Relaxed structures: SnGe2Se3

Shear strain was applied to SnGe2Se3 between [001] and [010]. The strain is the decrease of the right angle between them, in hundredths of a radian. Indices refer to the conventional cell of the ordered crystal (Cm). On the cubic axes of the simpler crystal in which Ge and Sn aren't told apart, [001] is of the type <100> and [010] is of the type <110>. Only the atoms relaxed in the strained cells.

SnGe2Se3 (Cm), +1.5% shear strain between [001] and [010], relaxed in PBEsol (GPAW):
6
Lattice="2.761 -1.9873 6.0703 2.7911 2.0289 6.0703 -5.7622 -0.0432 -0.0015" pbc="T T T"
Ge -0.004 0.029 4.068
Se -3.145 -0.043 4.293
Ge -2.948 -1.998 6.14
Se -0.29 1.982 6.057
Sn -0.154 0.012 8.14
Se 2.659 -0.011 8.227

SnGe2Se3 (Cm), +3% shear strain between [001] and [010], relaxed in PBEsol (GPAW):
6
Lattice="2.7459 -1.9665 6.0703 2.8062 2.0497 6.0703 -5.7622 -0.0864 -0.0015" pbc="T T T"
Ge -0.005 0.054 4.079
Se -3.149 -0.084 4.284
Se -0.273 1.962 6.05
Ge -2.962 -1.996 6.15
Sn -0.153 0.022 8.151
Se 2.658 -0.016 8.213

SnGe2Se3 (Cm), +4.5% shear strain between [001] and [010], relaxed in PBEsol (GPAW):
6
Lattice="2.7309 -1.9457 6.0703 2.8212 2.0705 6.0703 -5.7622 -0.1297 -0.0015" pbc="T T T"
Ge -0.004 0.068 4.085
Se -3.152 -0.119 4.277
Se -0.257 1.949 6.046
Ge -2.975 -2.004 6.158
Sn -0.153 0.026 8.158
Se 2.657 -0.007 8.203
